Relaxed structures: MgLaGa2Al

Films of MgLaGa2Al with (100) faces were cut to different thicknesses. Each has the bulk's composition, and bare surfaces. The in-plane lattice was held at the bulk's, and all atoms relaxed.

MgLaGa2Al (I-4m2), relaxed in PBEsol:
{"group": "I-4m2", "cell": {"a": 4.308, "c": 11.257}, "sites": [["Al", "2c", 0, 0.5, 0.25], ["Ga", "4e", 0, 0, 0.3903], ["La", "2a", 0, 0, 0], ["Mg", "2d", 0, 0.5, 0.75]]}

The (100) surface of MgLaGa2Al (I-4m2), 4.3 Å film, relaxed in r2SCAN:
10
Lattice="11.2565 0 0 0 4.3579 0 0 0 15.1538" pbc="T T F"
Mg 2.733 0 5.856
Ga 1.046 2.179 6.317
La 5.998 2.179 6.727
Al 8.538 0 7.027
Ga 9.825 2.179 6.992
Al 2.91 2.179 8.127
Ga 4.197 0 8.162
La 0.37 0 8.427
Ga 6.675 0 8.837
Mg 8.362 2.179 9.298

The (100) surface of MgLaGa2Al (I-4m2), 4.3 Å film, relaxed in PBEsol:
10
Lattice="11.2572 0 0 0 4.3075 0 0 0 15.1538" pbc="T T F"
Mg 2.814 0 5.856
Ga 1.069 2.154 6.287
La 5.96 2.154 6.787
Ga 9.811 2.154 6.949
Al 8.489 0 6.961
Ga 4.183 0 8.205
Al 2.86 2.154 8.193
La 0.331 0 8.367
Ga 6.698 0 8.866
Mg 8.443 2.154 9.298

The (100) surface of MgLaGa2Al (I-4m2), 6.5 Å film, relaxed in r2SCAN:
15
Lattice="11.2565 0 0 0 4.3579 0 0 0 17.3075" pbc="T T F"
Mg 2.789 0 6.3
Al 8.442 0 6.407
Ga 1.143 2.179 6.413
Ga 9.877 2.179 6.377
La 5.92 2.179 6.532
Ga 4.328 0 8.654
Ga 6.895 0 8.654
La 11.233 0 8.654
Al 2.711 2.179 8.654
Mg 8.543 2.179 8.654
La 5.92 2.179 10.776
Al 8.442 0 10.9
Ga 1.143 2.179 10.895
Ga 9.877 2.179 10.93
Mg 2.789 0 11.007

The (100) surface of MgLaGa2Al (I-4m2), 6.5 Å film, relaxed in PBEsol:
15
Lattice="11.2572 0 0 0 4.3075 0 0 0 17.3075" pbc="T T F"
Mg 2.818 0 6.309
Al 8.43 0 6.438
Ga 9.881 2.154 6.39
Ga 1.139 2.154 6.46
La 5.88 2.154 6.58
Ga 4.351 0 8.654
Ga 6.888 0 8.654
La 11.243 0 8.654
Al 2.736 2.154 8.654
Mg 8.543 2.154 8.654
La 5.88 2.154 10.728
Ga 1.139 2.154 10.847
Al 8.43 0 10.869
Ga 9.881 2.154 10.918
Mg 2.818 0 10.999

The (100) surface of MgLaGa2Al (I-4m2), 8.6 Å film, relaxed in r2SCAN:
20
Lattice="11.2565 0 0 0 4.3579 0 0 0 19.4613" pbc="T T F"
Mg 2.724 0 6.119
Ga 1.112 2.179 6.372
La 5.995 2.179 6.533
Ga 9.849 2.179 6.525
Al 8.478 0 6.552
Ga 4.358 0 8.351
Al 2.758 2.179 8.449
La 0.001 0 8.629
Ga 6.885 0 8.701
Mg 8.494 2.179 8.849
Mg 2.866 0 10.612
Ga 1.256 2.179 10.76
La 5.629 2.179 10.833
Al 8.387 0 11.012
Ga 9.986 2.179 11.11
La 0.367 0 12.929
Ga 4.22 0 12.936
Al 2.85 2.179 12.91
Ga 6.741 0 13.089
Mg 8.352 2.179 13.343

The (100) surface of MgLaGa2Al (I-4m2), 8.6 Å film, relaxed in PBEsol:
20
Lattice="11.2572 0 0 0 4.3075 0 0 0 19.4613" pbc="T T F"
Mg 2.761 0 6.127
Ga 1.113 2.154 6.392
Ga 9.853 2.154 6.547
Al 8.457 0 6.583
La 5.967 2.154 6.582
Ga 4.371 0 8.376
Al 2.765 2.154 8.463
La 0.003 0 8.634
Ga 6.872 0 8.725
Mg 8.496 2.154 8.852
Mg 2.868 0 10.609
Ga 1.244 2.154 10.736
La 5.631 2.154 10.827
Al 8.393 0 10.999
Ga 10 2.154 11.085
La 0.338 0 12.88
Ga 4.224 0 12.914
Al 2.828 2.154 12.879
Ga 6.741 0 13.069
Mg 8.39 2.154 13.334

The (100) surface of MgLaGa2Al (I-4m2), 10.8 Å film, relaxed in r2SCAN:
25
Lattice="11.2565 0 0 0 4.3579 0 0 0 21.6151" pbc="T T F"
Mg 2.752 0 6.15
Ga 1.167 2.179 6.41
Ga 9.875 2.179 6.449
Al 8.455 0 6.466
La 5.922 2.179 6.53
Ga 4.323 0 8.424
Al 2.759 2.179 8.547
La 0.039 0 8.605
Ga 6.85 0 8.655
Mg 8.456 2.179 8.722
Mg 2.87 0 10.808
Al 8.422 0 10.808
Ga 1.311 2.179 10.808
La 5.583 2.179 10.808
Ga 10.069 2.179 10.808
Mg 8.456 2.179 12.893
La 0.039 0 13.01
Ga 6.85 0 12.96
Al 2.759 2.179 13.068
Ga 4.323 0 13.191
Al 8.455 0 15.149
La 5.922 2.179 15.085
Ga 1.167 2.179 15.205
Ga 9.875 2.179 15.166
Mg 2.752 0 15.465

The (100) surface of MgLaGa2Al (I-4m2), 10.8 Å film, relaxed in PBEsol:
25
Lattice="11.2572 0 0 0 4.3075 0 0 0 21.6151" pbc="T T F"
Mg 2.79 0 6.172
Ga 1.167 2.154 6.445
Al 8.43 0 6.505
Ga 9.88 2.154 6.48
La 5.889 2.154 6.592
Ga 4.33 0 8.46
La 0.043 0 8.63
Al 2.76 2.154 8.57
Ga 6.838 0 8.686
Mg 8.459 2.154 8.738
Mg 2.877 0 10.808
Al 8.437 0 10.808
Ga 1.299 2.154 10.808
La 5.588 2.154 10.808
Ga 10.085 2.154 10.808
Ga 6.838 0 12.929
Mg 8.459 2.154 12.877
La 0.043 0 12.985
Al 2.76 2.154 13.045
Ga 4.33 0 13.155
La 5.889 2.154 15.023
Al 8.43 0 15.111
Ga 9.88 2.154 15.135
Ga 1.167 2.154 15.17
Mg 2.79 0 15.443
